Relaxed structures: V4NbC4

In V4NbC4, every C atom was replaced by B, Si or Ge. Each began in the structure of V4NbC4, and the atoms and the lattice relaxed within its symmetry.

V4NbC4 (I4/m), relaxed in r2SCAN+SOC:
{"group": "I4/m", "cell": {"a": 6.727, "c": 4.11}, "sites": [["C", "8h", 0.1037, 0.6948, 0], ["Nb", "2a", 0, 0, 0], ["V", "8h", 0.1173, 0.6771, 0.5]]}

V4NbB4 (I4/m), relaxed in PBEsol:
{"group": "I4/m", "cell": {"a": 6.849, "c": 4.187}, "sites": [["B", "8h", 0.1056, 0.692, 0], ["Nb", "2a", 0, 0, 0], ["V", "8h", 0.1093, 0.6884, 0.5]]}

V4NbB4 (I4/m), relaxed in r2SCAN+SOC:
{"group": "I4/m", "cell": {"a": 6.897, "c": 4.207}, "sites": [["B", "8h", 0.1053, 0.6923, 0], ["Nb", "2a", 0, 0, 0], ["V", "8h", 0.1097, 0.6877, 0.5]]}

V4NbSi4 (I4/m), unstable to distortion according to a learned potential, relaxed in PBEsol:
{"group": "I4/m", "cell": {"a": 7.281, "c": 4.723}, "sites": [["Nb", "2a", 0, 0, 0], ["Si", "8h", 0.0575, 0.6512, 0], ["V", "8h", 0.1196, 0.7879, 0.5]]}

V4NbSi4 (I4/m), unstable to distortion according to a learned potential, relaxed in r2SCAN+SOC:
{"group": "I4/m", "cell": {"a": 7.316, "c": 4.748}, "sites": [["Nb", "2a", 0, 0, 0], ["Si", "8h", 0.0575, 0.6501, 0], ["V", "8h", 0.1199, 0.7884, 0.5]]}

V4NbGe4 (I4/m), unstable to distortion according to a learned potential, relaxed in PBEsol:
{"group": "I4/m", "cell": {"a": 7.441, "c": 4.868}, "sites": [["Ge", "8h", 0.0622, 0.6571, 0], ["Nb", "2a", 0, 0, 0], ["V", "8h", 0.1132, 0.7908, 0.5]]}

V4NbGe4 (I4/m), unstable to distortion according to a learned potential, relaxed in r2SCAN+SOC:
{"group": "I4/m", "cell": {"a": 7.488, "c": 4.907}, "sites": [["Ge", "8h", 0.0627, 0.6566, 0], ["Nb", "2a", 0, 0, 0], ["V", "8h", 0.1129, 0.7912, 0.5]]}

V4NbGe4 (I4/m), unstable to distortion according to a learned potential, relaxed in HSE06:
{"group": "I4/m", "cell": {"a": 7.477, "c": 4.856}, "sites": [["Ge", "8h", 0.0625, 0.6562, 0], ["Nb", "2a", 0, 0, 0], ["V", "8h", 0.1127, 0.7943, 0.5]]}

V4NbB4 (I4/m), held on the lattice of V4NbC4, relaxed in r2SCAN:
{"group": "I4/m", "cell": {"a": 6.728, "c": 4.109}, "sites": [["B", "8h", 0.105, 0.6911, 0], ["Nb", "2a", 0, 0, 0], ["V", "8h", 0.108, 0.6914, 0.5]]}

V4NbB4 (I4/m), held on the lattice of V4NbC4, relaxed in PBEsol:
{"group": "I4/m", "cell": {"a": 6.665, "c": 4.092}, "sites": [["B", "8h", 0.1051, 0.6906, 0], ["Nb", "2a", 0, 0, 0], ["V", "8h", 0.1075, 0.6926, 0.5]]}

V4NbB4 (I4/m), held on the lattice of V4NbC4, relaxed in r2SCAN+SOC:
{"group": "I4/m", "cell": {"a": 6.728, "c": 4.109}, "sites": [["B", "8h", 0.105, 0.6911, 0], ["Nb", "2a", 0, 0, 0], ["V", "8h", 0.108, 0.6914, 0.5]]}
